Relaxed structures: TlCdInBr6

The outermost plane of Br on both faces of a (11-20) film of TlCdInBr6 was replaced by Cl or I. The film has 27 atoms in its cell. They relaxed, at the in-plane lattice that an earlier step gave it.

A (11-20) film of TlCdInBr6, about 10 Å thick, relaxed in PBEsol:
27
Lattice="7.1112 0 0 0 12.1545 0 0 0 22.6787" pbc="T T F"
Br 3.775 3.73 6.014
Br 3.404 8.564 6.06
Br 4.757 12.078 6.734
Tl 5.241 6.13 7.029
Cd 3.428 2.01 7.892
In 3.32 10.237 7.972
Br 1.563 0.016 8.378
Br 1.834 3.762 9.362
Br 1.74 8.578 9.412
Br 5.137 9.868 9.795
Br 5.08 2.115 10.005
Br 4.976 5.968 10.183
In 3.556 3.95 11.339
Cd 3.556 8.048 11.339
Tl 0 12.054 11.339
Br 2.135 5.968 12.495
Br 2.031 2.115 12.674
Br 1.974 9.868 12.884
Br 5.277 3.762 13.317
Br 5.371 8.578 13.267
Br 5.548 0.016 14.301
In 3.792 10.237 14.706
Cd 3.684 2.01 14.787
Tl 1.87 6.13 15.649
Br 2.354 12.078 15.944
Br 3.708 8.564 16.619
Br 3.336 3.73 16.665

A (11-20) film of TlCdInBr6, about 10 Å thick, relaxed in r2SCAN:
27
Lattice="7.1112 0 0 0 12.1545 0 0 0 22.6787" pbc="T T F"
Br 3.802 3.789 5.979
Br 3.362 8.531 6.01
Br 4.727 12.068 6.658
Tl 5.404 6.16 6.976
Cd 3.404 2.029 7.833
In 3.273 10.225 7.906
Br 1.513 0.009 8.296
Br 1.808 3.78 9.359
Br 1.704 8.565 9.397
Br 5.101 9.87 9.732
Br 5.053 2.095 9.981
Br 4.991 5.957 10.172
In 3.556 3.948 11.339
Cd 3.556 8.045 11.339
Tl 0 12.015 11.339
Br 2.12 5.957 12.506
Br 2.058 2.095 12.698
Br 2.01 9.87 12.947
Br 5.303 3.78 13.319
Br 5.407 8.565 13.282
Br 5.598 0.009 14.383
Cd 3.708 2.029 14.846
In 3.839 10.225 14.773
Tl 1.707 6.16 15.702
Br 2.384 12.068 16.02
Br 3.309 3.789 16.7
Br 3.749 8.531 16.668

A (11-20) film of TlCdInBr6, about 10 Å thick, with Cl for the outermost Br, relaxed in PBEsol:
27
Lattice="7.1112 0 0 0 12.1545 0 0 0 23.6432" pbc="T T F"
Cl 3.79 3.628 6.609
Cl 3.432 8.681 6.645
Br 4.785 12.076 7.241
Tl 4.941 6.093 7.487
Cd 3.445 1.994 8.391
In 3.339 10.24 8.466
Br 1.575 0.012 8.87
Br 1.868 3.794 9.812
Br 1.77 8.542 9.854
Br 5.141 9.872 10.306
Br 5.091 2.131 10.509
Br 5.003 5.974 10.686
In 3.556 3.972 11.822
Cd 3.556 8.044 11.822
Tl 0 12.069 11.822
Br 2.108 5.974 12.958
Br 2.02 2.131 13.134
Br 1.97 9.872 13.337
Br 5.244 3.794 13.831
Br 5.341 8.542 13.789
Br 5.536 0.012 14.773
In 3.772 10.24 15.178
Cd 3.666 1.994 15.252
Tl 2.171 6.093 16.157
Br 2.326 12.076 16.402
Cl 3.321 3.628 17.034
Cl 3.679 8.681 16.998

A (11-20) film of TlCdInBr6, about 10 Å thick, with Cl for the outermost Br, relaxed in r2SCAN:
27
Lattice="7.1112 0 0 0 12.1545 0 0 0 23.6432" pbc="T T F"
Cl 3.811 3.684 6.573
Cl 3.392 8.652 6.596
Br 4.754 12.067 7.166
Tl 5.11 6.121 7.421
Cd 3.422 2.014 8.332
In 3.294 10.229 8.403
Br 1.527 0.006 8.792
Br 1.843 3.808 9.809
Br 1.735 8.531 9.839
Br 5.11 9.872 10.242
Br 5.066 2.112 10.484
Br 5.019 5.963 10.676
In 3.556 3.97 11.822
Cd 3.556 8.041 11.822
Tl 0 12.032 11.822
Br 2.092 5.963 12.967
Br 2.045 2.112 13.159
Br 2.001 9.872 13.401
Br 5.268 3.808 13.834
Br 5.376 8.531 13.804
Br 5.584 0.006 14.851
In 3.818 10.229 15.241
Cd 3.689 2.014 15.311
Tl 2.001 6.121 16.222
Br 2.357 12.067 16.477
Cl 3.72 8.652 17.047
Cl 3.3 3.684 17.07

A (11-20) film of TlCdInBr6, about 10 Å thick, with I for the outermost Br, relaxed in PBEsol:
27
Lattice="7.1112 0 0 0 12.1545 0 0 0 23.6432" pbc="T T F"
I 3.799 3.845 6.326
I 3.314 8.414 6.386
Br 4.761 12.07 7.204
Tl 5.547 6.205 7.584
Cd 3.443 2.028 8.352
In 3.293 10.236 8.432
Br 1.57 0.036 8.854
Br 1.824 3.748 9.855
Br 1.704 8.619 9.943
Br 5.13 9.844 10.232
Br 5.074 2.092 10.483
Br 4.959 5.96 10.658
In 3.556 3.928 11.822
Cd 3.556 8.048 11.822
Tl 0 11.995 11.822
Br 2.152 5.96 12.985
Br 2.037 2.092 13.161
Br 1.981 9.844 13.411
Br 5.407 8.619 13.701
Br 5.287 3.748 13.789
Br 5.541 0.036 14.789
In 3.818 10.236 15.211
Cd 3.668 2.028 15.291
Tl 1.564 6.205 16.059
Br 2.35 12.07 16.439
I 3.313 3.845 17.317
I 3.797 8.414 17.257

A (11-20) film of TlCdInBr6, about 10 Å thick, with I for the outermost Br, relaxed in r2SCAN:
27
Lattice="7.1112 0 0 0 12.1545 0 0 0 23.6432" pbc="T T F"
I 3.931 3.913 6.316
I 3.233 8.37 6.355
Br 4.721 12.053 7.127
Tl 5.75 6.296 7.582
Cd 3.449 2.05 8.301
In 3.221 10.23 8.367
Br 1.518 0.046 8.786
Br 1.815 3.765 9.836
Br 1.645 8.623 9.958
Br 5.082 9.827 10.15
Br 5.053 2.051 10.483
Br 4.976 5.938 10.655
In 3.556 3.909 11.822
Cd 3.556 8.037 11.822
Tl 0 11.892 11.822
Br 2.135 5.938 12.988
Br 2.058 2.051 13.161
Br 2.029 9.827 13.493
Br 5.466 8.623 13.685
Br 5.296 3.765 13.807
Br 5.593 0.046 14.857
Cd 3.662 2.05 15.342
In 3.89 10.23 15.277
Tl 1.361 6.296 16.061
Br 2.39 12.053 16.516
I 3.18 3.913 17.327
I 3.878 8.37 17.289
